Tetragonal Na3NO3 from first principles

Na3NO3 was derived from K3NO3 (I4cm) by replacing K by Na.

How was it computed?
We optimised the atoms and lattice with plane-wave PBEsol in VASP, keeping the symmetry. For comparison we relaxed it with the machine-learned potential MACE-MPA-0.

Computing times, on virtual CPUs of a shared server
Method | k-points | One run
PBEsol (VASP) | 6×6×6 | 4.3 min on 1 CPU
MACE-MPA-0 | n/a | under 1 s on 1 CPU
One run is the wall time to compute the 14-atom cell from scratch, at fixed geometry with those k-points, plus any analysis of its bands, orbitals and charges, which differs between methods.

Where are the atoms?
The crystal is tetragonal (I4cm). Its primitive cell in POSCAR format:
Na3NO3
1.0
-3.1798 3.1798 4.554
3.1798 -3.1798 4.554
3.1798 3.1798 -4.554
N O Na
2 6 6
Direct
0.797 0.297 0.5
0.297 0.797 0.5
0.1022 0.8406 0.5
0.3406 0.6022 0.5
0.4996 0.4996 0
0.9996 0.9996 0
0.8406 0.3406 0.7384
0.6022 0.1022 0.2616
0.2131 0.7131 0.9111
0.7131 0.802 0.5
0.302 0.2131 0.5
0.802 0.302 0.0889
0.7515 0.7515 0
0.2515 0.2515 0

What does the calculation predict?
Property | Method and value
Band gap (eV) | PBEsol gives 1.06
Formation energy (eV/atom) | PBEsol gives −1.079, MACE-MPA-0 gives −1.152
Volume per atom (Å³) | PBEsol gives 13.16, MACE-MPA-0 gives 14.28

In PBEsol the gap is nearly direct; the valence edge is mainly O p; the conduction edge is mainly O p and N p.

What is known of its stability?
At 0 K, MACE-MPA-0 finds a vibration that is very soft or unstable.